Relaxed structures: MnAlSi

In MnAlSi, every Si atom was replaced by Ge, Sn or Pb. Each began in the structure of MnAlSi, and the atoms and the lattice relaxed within its symmetry.

MnAlGe (Pnma), relaxed in HSEsol:
{"group": "Pnma", "cell": {"a": 6.101, "b": 3.066, "c": 7.941}, "sites": [["Al", "4c", 0.1207, 0.25, 0.4077], ["Ge", "4c", 0.1357, 0.25, 0.0951], ["Mn", "4c", 0.1227, 0.25, 0.7572]]}

MnAlGe (Pnma), relaxed in HSE06:
{"group": "Pnma", "cell": {"a": 6.155, "b": 3.091, "c": 7.987}, "sites": [["Al", "4c", 0.1201, 0.25, 0.4078], ["Ge", "4c", 0.1364, 0.25, 0.095], ["Mn", "4c", 0.1226, 0.25, 0.7574]]}

MnAlSn (Pnma), relaxed in PBEsol:
{"group": "Pnma", "cell": {"a": 6.499, "b": 3.241, "c": 8.641}, "sites": [["Al", "4c", 0.106, 0.25, 0.3956], ["Mn", "4c", 0.1237, 0.25, 0.7607], ["Sn", "4c", 0.1488, 0.25, 0.0882]]}

MnAlSn (Pnma), relaxed in HSEsol:
{"group": "Pnma", "cell": {"a": 6.44, "b": 3.2, "c": 8.572}, "sites": [["Al", "4c", 0.1052, 0.25, 0.3944], ["Mn", "4c", 0.1236, 0.25, 0.7615], ["Sn", "4c", 0.1495, 0.25, 0.0893]]}

MnAlPb (Pnma), spin-polarized, unstable to distortion according to a learned potential, relaxed in PBEsol:
{"group": "Pnma", "cell": {"a": 6.684, "b": 3.066, "c": 11.097}, "sites": [["Al", "4c", 0.1241, 0.25, 0.3498], ["Mn", "4c", 0.0901, 0.25, 0.7895], ["Pb", "4c", 0.2044, 0.25, 0.0769]]}

MnAlPb (Pnma), spin-polarized, unstable to distortion according to a learned potential, relaxed in HSEsol:
{"group": "Pnma", "cell": {"a": 6.988, "b": 3.128, "c": 11.506}, "sites": [["Al", "4c", 0.12, 0.25, 0.3564], ["Mn", "4c", 0.0839, 0.25, 0.8012], ["Pb", "4c", 0.2244, 0.25, 0.0765]]}

MnAlPb (Pnma), spin-polarized, unstable to distortion according to a learned potential, relaxed in HSE06:
{"group": "Pnma", "cell": {"a": 7.072, "b": 3.173, "c": 11.732}, "sites": [["Al", "4c", 0.1211, 0.25, 0.3548], ["Mn", "4c", 0.0815, 0.25, 0.8021], ["Pb", "4c", 0.2289, 0.25, 0.0752]]}

MnAlGe (Pnma), held on the lattice of MnAlSi, relaxed in r2SCAN:
{"group": "Pnma", "cell": {"a": 6.014, "b": 3.022, "c": 7.819}, "sites": [["Al", "4c", 0.1215, 0.25, 0.4093], ["Ge", "4c", 0.1349, 0.25, 0.093], ["Mn", "4c", 0.1228, 0.25, 0.7559]]}

MnAlGe (Pnma), held on the lattice of MnAlSi, relaxed in PBEsol:
{"group": "Pnma", "cell": {"a": 6.024, "b": 3.024, "c": 7.811}, "sites": [["Al", "4c", 0.1225, 0.25, 0.41], ["Ge", "4c", 0.1333, 0.25, 0.0931], ["Mn", "4c", 0.123, 0.25, 0.7552]]}

MnAlGe (Pnma), held on the lattice of MnAlSi, relaxed in HSEsol:
{"group": "Pnma", "cell": {"a": 5.937, "b": 2.984, "c": 7.792}, "sites": [["Al", "4c", 0.1203, 0.25, 0.4072], ["Ge", "4c", 0.1355, 0.25, 0.0939], ["Mn", "4c", 0.1229, 0.25, 0.7571]]}

MnAlGe (Pnma), held on the lattice of MnAlSi, relaxed in HSE06:
{"group": "Pnma", "cell": {"a": 5.98, "b": 3.005, "c": 7.825}, "sites": [["Al", "4c", 0.1199, 0.25, 0.4074], ["Ge", "4c", 0.136, 0.25, 0.0937], ["Mn", "4c", 0.1229, 0.25, 0.7572]]}
